Computed properties of MnAu2Al (Pmmm)

This crystal was modelled from MnAu2Ga (P4/mmm) by replacing Ga by Al.

How was it computed?
We optimised the atoms and lattice with plane-wave PBEsol in our DFT code, keeping the symmetry. We then ran the hybrid HSE06 (our DFT code) on the result. For comparison we relaxed it with the machine-learned potential MACE-MPA-0.

Computing times, on virtual CPUs of a shared AMD EPYC server
Method | k-points | One run
PBEsol (our DFT code) | 10×8×4 | 79 s on 1 CPU
TM (VASP) | 10×8×4 | not given
r2SCAN (VASP) | 10×8×4 | not given
HSE06 (our DFT code) | 8×7×3 | 57 s on 6 CPUs
HISS (our DFT code) | 8×7×3 | 57 s on 6 CPUs
MACE-MPA-0 | n/a | under 1 s on 1 CPU
PBEsol+DMFT (w2dynamics) | 12×10×10 | not given
One run is the wall time to compute the 8-atom cell from scratch, at fixed geometry with those k-points, plus any analysis of its bands, orbitals and charges, which differs between methods. DMFT's k-points and times are for primitive cells, which can have fewer atoms, and one run covers its bands and all the iterations of its loop.

The relaxed crystal lies within 0.1 Å of the higher symmetry P4/mmm. In a test of crystals so near a higher symmetry, about one in twenty had stopped over 1 meV per atom short of its minimum. The formation energy's elemental references include antiferromagnetic fcc Mn. HSE06 tends to make a metal's bands too wide and its moments too large, so a GGA is often nearer to measurement. The density of states is a broadened average over interpolated bands, and can be 20% or more from the value at the Fermi level itself. Bulk MnAu2Al was computed with one antiparallel order, which can lower its symmetry. At its relaxed geometry under PBEsol, the parallel order ends about 90 meV per magnetic atom higher, and no other order was tried.

What does the calculation predict?
Property | Method and value
Formation energy (eV/atom) | PBEsol gives −0.205, MACE-MPA-0 gives −0.217
Volume per atom (Å³) | PBEsol gives 15.64, MACE-MPA-0 gives 16.41
Bulk modulus (GPa) | PBEsol gives 142, MACE-MPA-0 gives 125
Density of states within 0.4 eV of E_F (states/eV per atom) | PBEsol gives 0.48, HSE06 gives 0.27

It has no band gap in PBEsol. It has none in HSE06 or HISS either. r2SCAN in the program VASP disagrees on the formation energy, giving −0.360 eV/atom. Dynamical mean-field theory (PBEsol+DMFT in w2dynamics; U = 6 eV and J = 0.76 eV on Mn d) describes the paramagnet at 600 K. Such results depend on U and J. The paramagnet is a metal whose carriers scatter strongly off the large moments of Mn, so no mass enhancement is given. It has unscreened d moments of up to 3.6 μB.

What is known of its stability?
At 0 K, PBEsol finds no imaginary vibration at the zone centre, though MACE-MPA-0 finds a vibration that is very soft or unstable.

Where are the atoms?
data_MnAu2Al
_symmetry_space_group_name_H-M 'Pmmm'
_symmetry_Int_Tables_number 47
_cell_length_a 3.393
_cell_length_b 4.268
_cell_length_c 4.319
_cell_angle_alpha 90
_cell_angle_beta 90
_cell_angle_gamma 90
loop_
_atom_site_label
_atom_site_fract_x
_atom_site_fract_y
_atom_site_fract_z
Mn1 0 0 0
Al1 0 0.5 0.5
Au1 0.5 0.5 0
Au2 0.5 0 0.5